Relaxed structures: GdTe3

Sheets with different numbers of (010) layers were taken from layered GdTe3, stacked as in the bulk. Each sheet stands free in vacuum, and its atoms and in-plane lattice relaxed.

A sheet of GdTe3 (Cmcm), 1 layer, spin-polarized, relaxed in rVV10:
8
Lattice="4.4022 0 0 0 4.4022 0 0 0 22.2999" pbc="T T F"
Te 2.201 1.101 6.501
Te 0 3.302 6.501
Gd 0 1.101 9.066
Te 2.201 3.302 9.982
Te 0 1.101 12.318
Gd 2.201 3.302 13.234
Te 2.201 1.101 15.799
Te 0 3.302 15.799

A sheet of GdTe3 (Cmcm), 2 layers, spin-polarized, relaxed in rVV10:
16
Lattice="4.401 0 0 0 4.4023 0 0 0 35.3894" pbc="T T F"
Te 2.2 1.101 6.499
Te 0 3.302 6.499
Gd 0 1.101 9.065
Te 2.2 3.302 9.981
Te 0 1.101 12.315
Gd 2.2 3.302 13.234
Te 2.2 1.101 15.797
Te 0 3.302 15.796
Te 0 1.101 19.594
Te 2.2 3.302 19.593
Gd 2.2 1.101 22.155
Te 0 3.302 23.075
Te 2.2 1.101 25.409
Gd 0 3.302 26.324
Te 0 1.101 28.89
Te 2.2 3.302 28.891
